Relaxed structures: YNbO4

In YNbO4, one Nb atom in 4 was replaced by Zr or Ta. All runs used one cell of 24 atoms, in which the atoms and the lattice relaxed.

YNbO4 (P2/c), relaxed in PBE0:
{"group": "P2/c", "cell": {"a": 5.095, "b": 5.431, "c": 5.295, "beta": 95.92}, "sites": [["Nb", "2e", 0, 0.2009, 0.75], ["O", "4g", 0.2343, 0.0613, 0.5162], ["O", "4g", 0.2469, 0.4171, 0.9027], ["Y", "2f", 0.5, 0.2603, 0.25]]}

Zr substituting for Nb in YNbO4 (P2/c), 1 in 4, spin-polarized, relaxed in r2SCAN:
24
Lattice="5.0731 -4.926 0.4096 0.668 5.1561 -5.3695 -0.225 5.1343 5.427" pbc="T T T"
Y 4.397 2.767 -3.676
O 0.981 6.405 -3.013
O 2.57 4.027 -2.879
O 3.334 1.491 -2.112
O 5.001 -1.153 -1.98
Y 1.549 2.63 -1.268
Zr 4.065 0.167 -0.809
Nb 4.285 5.312 -0.766
O 2.982 4.038 -0.056
O 2.696 -1.148 -0.038
O 5.011 -3.708 0.096
O 5.289 1.478 0.182
O 0.302 3.945 0.345
O 0.472 9.094 0.361
O 2.515 1.309 0.523
O 2.79 6.45 0.547
Nb 1.213 0.04 1.224
Nb 1.472 5.211 1.256
Y 3.984 2.713 1.725
O 0.583 6.374 2.397
O 2.173 3.997 2.516
O 2.933 1.387 3.379
O 4.494 -1.071 3.503
Y 1.102 2.619 4.146

Zr substituting for Nb in YNbO4 (P2/c), 1 in 4, spin-polarized, relaxed in PBEsol:
24
Lattice="5.03 -4.8882 0.4061 0.6767 5.1307 -5.3343 -0.2105 5.109 5.3936" pbc="T T T"
Y 4.376 2.76 -3.647
O 1.001 6.387 -2.983
O 2.566 4.012 -2.848
O 3.318 1.491 -2.107
O 4.968 -1.134 -1.976
Y 1.547 2.621 -1.265
Zr 4.041 0.176 -0.807
Nb 4.272 5.296 -0.75
O 2.67 -1.134 -0.03
O 2.967 4.024 -0.042
O 4.976 -3.675 0.109
O 5.266 1.482 0.19
O 0.307 3.92 0.337
O 0.489 9.045 0.346
O 2.508 1.314 0.514
O 2.794 6.429 0.532
Nb 1.207 0.045 1.208
Nb 1.476 5.186 1.241
Y 3.968 2.712 1.72
O 0.592 6.345 2.394
O 2.159 3.97 2.508
O 2.926 1.395 3.35
O 4.459 -1.06 3.472
Y 1.102 2.61 4.119

Zr substituting for Nb in YNbO4 (P2/c), 1 in 4, spin-polarized, relaxed in PBE0:
24
Lattice="5.0383 -4.8982 0.4068 0.6851 5.146 -5.373 -0.2086 5.1242 5.4332" pbc="T T T"
Y 4.398 2.78 -3.686
O 1.011 6.389 -3.034
O 2.549 4.016 -2.907
O 3.351 1.504 -2.094
O 4.954 -1.139 -1.966
Y 1.553 2.63 -1.265
Zr 4.047 0.18 -0.762
Nb 4.287 5.315 -0.751
O 2.964 4.047 -0.071
O 2.666 -1.135 -0.042
O 5.004 -3.69 0.082
O 5.291 1.492 0.181
O 0.293 3.942 0.343
O 0.476 9.087 0.377
O 2.533 1.31 0.522
O 2.825 6.436 0.566
Nb 1.21 0.042 1.206
Nb 1.485 5.207 1.239
Y 3.974 2.716 1.719
O 0.632 6.375 2.379
O 2.171 4.002 2.497
O 2.94 1.398 3.403
O 4.456 -1.055 3.523
Y 1.106 2.619 4.143

Ta substituting for Nb in YNbO4 (P2/c), 1 in 4, relaxed in r2SCAN:
24
Lattice="5.0162 -4.835 0.4051 0.7176 5.1135 -5.3853 -0.1786 5.0916 5.4505" pbc="T T T"
Y 4.427 2.748 -3.658
O 1.115 6.402 -3.067
O 2.601 3.954 -2.941
O 3.403 1.419 -2.008
O 4.903 -1.009 -1.889
Y 1.573 2.621 -1.289
Ta 4.053 0.203 -0.743
Nb 4.325 5.305 -0.736
O 2.694 -1.069 -0.113
O 2.968 4.039 -0.077
O 5.015 -3.637 0.077
O 5.289 1.472 0.106
O 0.254 3.921 0.355
O 0.543 9.008 0.393
O 2.605 1.314 0.545
O 2.854 6.433 0.579
Nb 1.231 0.058 1.206
Nb 1.5 5.174 1.239
Y 3.985 2.762 1.76
O 0.652 6.387 2.357
O 2.14 3.939 2.468
O 2.959 1.415 3.413
O 4.45 -1.026 3.531
Y 1.125 2.61 4.136

Ta substituting for Nb in YNbO4 (P2/c), 1 in 4, relaxed in PBEsol:
24
Lattice="4.9731 -4.8019 0.4016 0.7292 5.0962 -5.3484 -0.161 5.0744 5.4159" pbc="T T T"
Y 4.411 2.752 -3.633
O 1.133 6.388 -3.034
O 2.591 3.941 -2.912
O 3.393 1.433 -2.005
O 4.868 -0.999 -1.888
Y 1.573 2.616 -1.28
Ta 4.03 0.215 -0.732
Nb 4.316 5.3 -0.721
O 2.67 -1.06 -0.103
O 2.959 4.031 -0.066
O 4.979 -3.605 0.086
O 5.269 1.486 0.117
O 0.264 3.903 0.346
O 0.564 8.974 0.383
O 2.596 1.323 0.534
O 2.865 6.422 0.568
Nb 1.223 0.063 1.19
Nb 1.51 5.16 1.224
Y 3.971 2.763 1.75
O 0.675 6.373 2.353
O 2.135 3.926 2.463
O 2.955 1.427 3.382
O 4.416 -1.015 3.498
Y 1.127 2.605 4.109

Ta substituting for Nb in YNbO4 (P2/c), 1 in 4, relaxed in PBE0:
24
Lattice="4.9902 -4.8156 0.403 0.7265 5.1036 -5.3879 -0.1702 5.0817 5.4545" pbc="T T T"
Y 4.418 2.75 -3.655
O 1.136 6.39 -3.086
O 2.59 3.951 -2.965
O 3.403 1.431 -1.993
O 4.874 -1.006 -1.877
Y 1.574 2.618 -1.298
Ta 4.039 0.21 -0.731
Nb 4.319 5.303 -0.722
O 2.662 -1.056 -0.123
O 2.948 4.045 -0.087
O 5.01 -3.628 0.068
O 5.296 1.472 0.1
O 0.242 3.922 0.364
O 0.538 8.999 0.402
O 2.615 1.308 0.555
O 2.875 6.416 0.59
Nb 1.226 0.06 1.192
Nb 1.507 5.167 1.225
Y 3.976 2.763 1.767
O 0.675 6.375 2.34
O 2.13 3.935 2.449
O 2.96 1.419 3.436
O 4.419 -1.016 3.552
Y 1.125 2.607 4.132
